Relaxed structures: LiBaBi

A uniaxial stress strained LiBaBi along [0001]. Positive strain is tensile. Indices refer to the conventional cell of the ordered crystal (P-62m). The atoms and the rest of the lattice relaxed, so that the only stress is the imposed one.

LiBaBi (P-62m), -1% uniaxial strain along [0001], relaxed in PBE (VASP):
{"group": "P-62m", "cell": {"a": 8.418, "c": 5.026}, "sites": [["Ba", "3f", 0, 0.421, 0], ["Bi", "1a", 0, 0, 0], ["Bi", "2d", "1/3", "2/3", 0.5], ["Li", "3g", 0, 0.7642, 0.5]]}

LiBaBi (P-62m), +1% uniaxial strain along [0001], relaxed in PBE (VASP):
{"group": "P-62m", "cell": {"a": 8.361, "c": 5.127}, "sites": [["Ba", "3f", 0, 0.4228, 0], ["Bi", "1a", 0, 0, 0], ["Bi", "2d", "1/3", "2/3", 0.5], ["Li", "3g", 0, 0.7625, 0.5]]}

LiBaBi (P-62m), +2% uniaxial strain along [0001], relaxed in PBE (VASP):
{"group": "P-62m", "cell": {"a": 8.335, "c": 5.178}, "sites": [["Ba", "3f", 0, 0.4238, 0], ["Bi", "1a", 0, 0, 0], ["Bi", "2d", "1/3", "2/3", 0.5], ["Li", "3g", 0, 0.7615, 0.5]]}

LiBaBi (P-62m), +2% uniaxial strain along [0001], other dimensions held, relaxed in PBE (VASP):
{"group": "P-62m", "cell": {"a": 8.389, "c": 5.178}, "sites": [["Ba", "3f", 0, 0.4227, 0], ["Bi", "1a", 0, 0, 0], ["Bi", "2d", "1/3", "2/3", 0.5], ["Li", "3g", 0, 0.7615, 0.5]]}
